Relaxed structures: ThIr2Ge2

One point defect at a time was put into ThIr2Ge2: Ir vacancy (5-fold site); Th vacancy. The perfect cell has 40 atoms. Its lattice was held, and the atoms relaxed.

ThIr2Ge2 (P4/nmm), relaxed in r2SCAN:
{"group": "P4/nmm", "origin": 2, "cell": {"a": 4.254, "c": 10.143}, "sites": [["Ge", "2b", 0.25, 0.75, 0.5], ["Ge", "2c", 0.25, 0.25, 0.8682], ["Ir", "2a", 0.25, 0.75, 0], ["Ir", "2c", 0.25, 0.25, 0.6281], ["Th", "2c", 0.25, 0.25, 0.2536]]}

ThIr2Ge2 (P4/nmm), relaxed in PBEsol:
{"group": "P4/nmm", "origin": 2, "cell": {"a": 4.219, "c": 10.122}, "sites": [["Ge", "2b", 0.25, 0.75, 0.5], ["Ge", "2c", 0.25, 0.25, 0.8674], ["Ir", "2a", 0.25, 0.75, 0], ["Ir", "2c", 0.25, 0.25, 0.6287], ["Th", "2c", 0.25, 0.25, 0.2518]]}

A neutral Ir vacancy (5-fold site) in ThIr2Ge2 (P4/nmm), 40-atom cell, relaxed in r2SCAN:
{"group": "I4mm", "cell": {"a": 8.507, "c": 20.285}, "sites": [["Ge", "2a", 0, 0, 0.1765], ["Ge", "2a", 0, 0, 0.6816], ["Ge", "4b", 0, 0.5, 0.1861], ["Ge", "8c", 0.2494, 0.2494, 0.3164], ["Ge", "8d", 0, 0.2465, 0.0031], ["Ge", "8d", 0, 0.2549, 0.4989], ["Ir", "2a", 0, 0, 0.5608], ["Ir", "4b", 0, 0.5, 0.0656], ["Ir", "8c", 0.2467, 0.2467, 0.9369], ["Ir", "8d", 0, 0.2449, 0.2492], ["Ir", "8d", 0, 0.2481, 0.7495], ["Th", "2a", 0, 0, 0.3793], ["Th", "2a", 0, 0, 0.8734], ["Th", "4b", 0, 0.5, 0.3733], ["Th", "8c", 0.2468, 0.2468, 0.6246]]}

A neutral Ir vacancy (5-fold site) in ThIr2Ge2 (P4/nmm), 40-atom cell, relaxed in PBEsol:
{"group": "I4mm", "cell": {"a": 8.439, "c": 20.243}, "sites": [["Ge", "2a", 0, 0, 0.1817], ["Ge", "2a", 0, 0, 0.6743], ["Ge", "4b", 0, 0.5, 0.1851], ["Ge", "8c", 0.2489, 0.2489, 0.8166], ["Ge", "8d", 0, 0.2408, 0.505], ["Ge", "8d", 0, 0.2541, 0.9986], ["Ir", "2a", 0, 0, 0.0615], ["Ir", "4b", 0, 0.5, 0.0649], ["Ir", "8c", 0.2458, 0.2458, 0.4366], ["Ir", "8d", 0, 0.2449, 0.7486], ["Ir", "8d", 0, 0.2486, 0.2496], ["Th", "2a", 0, 0, 0.3726], ["Th", "2a", 0, 0, 0.878], ["Th", "4b", 0, 0.5, 0.3738], ["Th", "8c", 0.2468, 0.2468, 0.125]]}

A neutral Th vacancy in ThIr2Ge2 (P4/nmm), 40-atom cell, relaxed in r2SCAN:
{"group": "I4mm", "cell": {"a": 8.507, "c": 20.285}, "sites": [["Ge", "2a", 0, 0, 0.1885], ["Ge", "2a", 0, 0, 0.6843], ["Ge", "4b", 0, 0.5, 0.1837], ["Ge", "8c", 0.2462, 0.2462, 0.8158], ["Ge", "8d", 0, 0.2425, 0.9985], ["Ge", "8d", 0, 0.2489, 0.5002], ["Ir", "2a", 0, 0, 0.0696], ["Ir", "2a", 0, 0, 0.5637], ["Ir", "4b", 0, 0.5, 0.0627], ["Ir", "8c", 0.2494, 0.2494, 0.4361], ["Ir", "8d", 0, 0.2504, 0.7484], ["Ir", "8d", 0, 0.2529, 0.2517], ["Th", "2a", 0, 0, 0.3738], ["Th", "4b", 0, 0.5, 0.3795], ["Th", "8c", 0.2471, 0.2471, 0.1224]]}

A neutral Th vacancy in ThIr2Ge2 (P4/nmm), 40-atom cell, relaxed in PBEsol:
{"group": "I4mm", "cell": {"a": 8.439, "c": 20.243}, "sites": [["Ge", "2a", 0, 0, 0.1832], ["Ge", "2a", 0, 0, 0.6884], ["Ge", "4b", 0, 0.5, 0.1834], ["Ge", "8c", 0.246, 0.246, 0.3161], ["Ge", "8d", 0, 0.2436, 0.4991], ["Ge", "8d", 0, 0.2496, 0.9998], ["Ir", "2a", 0, 0, 0.0633], ["Ir", "2a", 0, 0, 0.5701], ["Ir", "4b", 0, 0.5, 0.0633], ["Ir", "8c", 0.2498, 0.2498, 0.4357], ["Ir", "8d", 0, 0.25, 0.2481], ["Ir", "8d", 0, 0.2529, 0.7518], ["Th", "2a", 0, 0, 0.8734], ["Th", "4b", 0, 0.5, 0.3784], ["Th", "8c", 0.2469, 0.2469, 0.6232]]}
